Relaxed structures: GaAlP2

In GaAlP2, one Ga atom in 8 was replaced by Si, Ge or Cd. All runs used one cell of 32 atoms, in which the atoms and the lattice relaxed.

Si substituting for Ga in GaAlP2 (P-4m2), 1 in 8, relaxed in PBE (VASP):
{"group": "I-42m", "cell": {"a": 10.95, "c": 11.035}, "sites": [["Al", "16j", 0.0021, 0.2494, 0.2505], ["Ga", "2a", 0, 0, 0], ["Ga", "4c", 0, 0.5, 0], ["Ga", "8i", 0.2493, 0.2493, 0.4974], ["P", "8i", 0.1206, 0.1206, 0.6218], ["P", "8i", 0.1262, 0.1262, 0.1251], ["P", "16j", 0.1243, 0.3741, 0.8729], ["Si", "2b", 0, 0, 0.5]]}

Ge substituting for Ga in GaAlP2 (P-4m2), 1 in 8, relaxed in PBE (VASP):
{"group": "I-42m", "cell": {"a": 11.014, "c": 11.047}, "sites": [["Al", "16j", 0.0012, 0.2506, 0.2492], ["Ga", "2a", 0, 0, 0], ["Ga", "4c", 0, 0.5, 0], ["Ga", "8i", 0.2495, 0.2495, 0.9985], ["Ge", "2b", 0, 0, 0.5], ["P", "8i", 0.1253, 0.1253, 0.1252], ["P", "8i", 0.1268, 0.1268, 0.6279], ["P", "16j", 0.1248, 0.375, 0.8741]]}

Cd substituting for Ga in GaAlP2 (P-4m2), 1 in 8, relaxed in PBE (VASP):
{"group": "I-42m", "cell": {"a": 11.064, "c": 11.052}, "sites": [["Al", "16j", 0.0013, 0.2514, 0.7513], ["Cd", "2b", 0, 0, 0.5], ["Ga", "2a", 0, 0, 0], ["Ga", "4c", 0, 0.5, 0], ["Ga", "8i", 0.2485, 0.2485, 0.0013], ["P", "8i", 0.1236, 0.1236, 0.1262], ["P", "8i", 0.1322, 0.1322, 0.6326], ["P", "16j", 0.1237, 0.3745, 0.3758]]}
